Relaxed structures: BeSiN2

Biaxial strain was applied to BeSiN2 in the (001) plane. Positive strain is tensile. The atoms and the rest of the lattice relaxed, so that the only stress is the imposed one.

BeSiN2 (Pna21), -1.5% biaxial strain in the (001) plane, relaxed in HSE06 (VASP):
{"group": "Pna2_1", "cell": {"a": 4.887, "b": 5.642, "c": 4.681}, "sites": [["Be", "4a", 0.0829, 0.1254, 0], ["N", "4a", 0.0804, 0.6234, 0.3733], ["N", "4a", 0.083, 0.1268, 0.3779], ["Si", "4a", 0.0858, 0.6245, 0.0008]]}

BeSiN2 (Pna21), -1.5% biaxial strain in the (001) plane, relaxed in PBEsol (VASP):
{"group": "Pna2_1", "cell": {"a": 4.901, "b": 5.658, "c": 4.698}, "sites": [["Be", "4a", 0.0829, 0.1254, 0.0004], ["N", "4a", 0.0811, 0.6242, 0.374], ["N", "4a", 0.0822, 0.1259, 0.3768], ["Si", "4a", 0.0861, 0.6245, 0.0008]]}

BeSiN2 (Pna21), -1.5% biaxial strain in the (001) plane, relaxed in r2SCAN (VASP):
{"group": "Pna2_1", "cell": {"a": 4.899, "b": 5.66, "c": 4.696}, "sites": [["Be", "4a", 0.0828, 0.1255, 0.9997], ["N", "4a", 0.08, 0.623, 0.3729], ["N", "4a", 0.0834, 0.1271, 0.3785], ["Si", "4a", 0.0855, 0.6245, 0.0009]]}

BeSiN2 (Pna21), -0.75% biaxial strain in the (001) plane, relaxed in HSE06 (VASP):
{"group": "Pna2_1", "cell": {"a": 4.924, "b": 5.685, "c": 4.67}, "sites": [["Be", "4a", 0.083, 0.1253, 0.9998], ["N", "4a", 0.0798, 0.6228, 0.3736], ["N", "4a", 0.0837, 0.1273, 0.3785], ["Si", "4a", 0.0856, 0.6248, 0]]}

BeSiN2 (Pna21), -0.75% biaxial strain in the (001) plane, relaxed in PBEsol (VASP):
{"group": "Pna2_1", "cell": {"a": 4.939, "b": 5.701, "c": 4.687}, "sites": [["Be", "4a", 0.083, 0.1253, 0.0001], ["N", "4a", 0.0805, 0.6236, 0.3744], ["N", "4a", 0.0829, 0.1265, 0.3774], ["Si", "4a", 0.0858, 0.6248, 0]]}

BeSiN2 (Pna21), -0.75% biaxial strain in the (001) plane, relaxed in r2SCAN (VASP):
{"group": "Pna2_1", "cell": {"a": 4.936, "b": 5.703, "c": 4.686}, "sites": [["Be", "4a", 0.0829, 0.1254, 0.9996], ["N", "4a", 0.0794, 0.6225, 0.3732], ["N", "4a", 0.0842, 0.1277, 0.379], ["Si", "4a", 0.0852, 0.6248, 0.0002]]}

BeSiN2 (Pna21), +0.75% biaxial strain in the (001) plane, relaxed in HSE06 (VASP):
{"group": "Pna2_1", "cell": {"a": 4.999, "b": 5.771, "c": 4.649}, "sites": [["Be", "4a", 0.0831, 0.1251, 0.9997], ["N", "4a", 0.0786, 0.6217, 0.3743], ["N", "4a", 0.0853, 0.1286, 0.3796], ["Si", "4a", 0.085, 0.6253, 0.9985]]}

BeSiN2 (Pna21), +0.75% biaxial strain in the (001) plane, relaxed in PBEsol (VASP):
{"group": "Pna2_1", "cell": {"a": 5.013, "b": 5.787, "c": 4.665}, "sites": [["Be", "4a", 0.083, 0.1251, 0.9997], ["N", "4a", 0.0793, 0.6225, 0.3752], ["N", "4a", 0.0844, 0.1277, 0.3787], ["Si", "4a", 0.0853, 0.6253, 0.9985]]}

BeSiN2 (Pna21), +0.75% biaxial strain in the (001) plane, relaxed in r2SCAN (VASP):
{"group": "Pna2_1", "cell": {"a": 5.011, "b": 5.789, "c": 4.666}, "sites": [["Be", "4a", 0.083, 0.1252, 0.9997], ["N", "4a", 0.0782, 0.6213, 0.3737], ["N", "4a", 0.0858, 0.129, 0.3799], ["Si", "4a", 0.0847, 0.6253, 0.9987]]}

BeSiN2 (Pna21), +1.5% biaxial strain in the (001) plane, relaxed in HSE06 (VASP):
{"group": "Pna2_1", "cell": {"a": 5.036, "b": 5.814, "c": 4.638}, "sites": [["Be", "4a", 0.0832, 0.1251, 0.9997], ["N", "4a", 0.078, 0.6211, 0.3746], ["N", "4a", 0.0861, 0.1293, 0.38], ["Si", "4a", 0.0847, 0.6256, 0.9977]]}

BeSiN2 (Pna21), +1.5% biaxial strain in the (001) plane, relaxed in PBEsol (VASP):
{"group": "Pna2_1", "cell": {"a": 5.051, "b": 5.83, "c": 4.653}, "sites": [["Be", "4a", 0.0831, 0.125, 0.9996], ["N", "4a", 0.0787, 0.6219, 0.3755], ["N", "4a", 0.0852, 0.1284, 0.3792], ["Si", "4a", 0.085, 0.6256, 0.9977]]}

BeSiN2 (Pna21), +1.5% biaxial strain in the (001) plane, relaxed in r2SCAN (VASP):
{"group": "Pna2_1", "cell": {"a": 5.048, "b": 5.832, "c": 4.656}, "sites": [["Be", "4a", 0.0832, 0.1252, 0.9998], ["N", "4a", 0.0776, 0.6208, 0.374], ["N", "4a", 0.0866, 0.1297, 0.3803], ["Si", "4a", 0.0844, 0.6256, 0.998]]}

BeSiN2 (Pna21), +1.5% biaxial strain in the (001) plane, other dimensions held, relaxed in HSE06 (VASP):
{"group": "Pna2_1", "cell": {"a": 5.036, "b": 5.814, "c": 4.66}, "sites": [["Be", "4a", 0.0833, 0.1252, 0.9997], ["N", "4a", 0.0779, 0.621, 0.374], ["N", "4a", 0.0862, 0.1294, 0.3802], ["Si", "4a", 0.0846, 0.6255, 0.9981]]}

BeSiN2 (Pna21), +1.5% biaxial strain in the (001) plane, other dimensions held, relaxed in PBEsol (VASP):
{"group": "Pna2_1", "cell": {"a": 5.051, "b": 5.83, "c": 4.676}, "sites": [["Be", "4a", 0.0832, 0.1251, 0.9997], ["N", "4a", 0.0786, 0.6219, 0.3749], ["N", "4a", 0.0853, 0.1284, 0.3793], ["Si", "4a", 0.0849, 0.6255, 0.9981]]}

BeSiN2 (Pna21), +1.5% biaxial strain in the (001) plane, other dimensions held, relaxed in r2SCAN (VASP):
{"group": "Pna2_1", "cell": {"a": 5.048, "b": 5.832, "c": 4.676}, "sites": [["Be", "4a", 0.0832, 0.1253, 0.9998], ["N", "4a", 0.0775, 0.6207, 0.3734], ["N", "4a", 0.0867, 0.1298, 0.3804], ["Si", "4a", 0.0842, 0.6255, 0.9983]]}
